Relaxed structures: V2O5

The crystal structure of V2O5 at 5 GPa was changed from I4/mmm to P2/m or Pmmn. The composition was held, and the atoms and the lattice relaxed at 5 GPa within each structure's symmetry.

V2O5 (P2/m), at 5 GPa, relaxed in PBE (Quantum ESPRESSO):
{"group": "P2/m", "cell": {"a": 4.43, "b": 3.206, "c": 6.25, "beta": 93.63}, "sites": [["O", "1g", 0.5, 0, 0.5], ["O", "2m", 0.27, 0, 0.1037], ["O", "2n", 0.2158, 0.5, 0.7606], ["V", "2m", 0.3958, 0, 0.7692]]}

V2O5 (Pmmn), at 5 GPa, relaxed in PBE (Quantum ESPRESSO):
{"group": "Pmmn", "origin": 2, "cell": {"a": 3.539, "b": 11.651, "c": 4.135}, "sites": [["O", "2a", 0.25, 0.25, 0.9947], ["O", "4e", 0.25, 0.1041, 0.5054], ["O", "4e", 0.25, 0.569, 0.0015], ["V", "4e", 0.25, 0.1023, 0.8905]]}
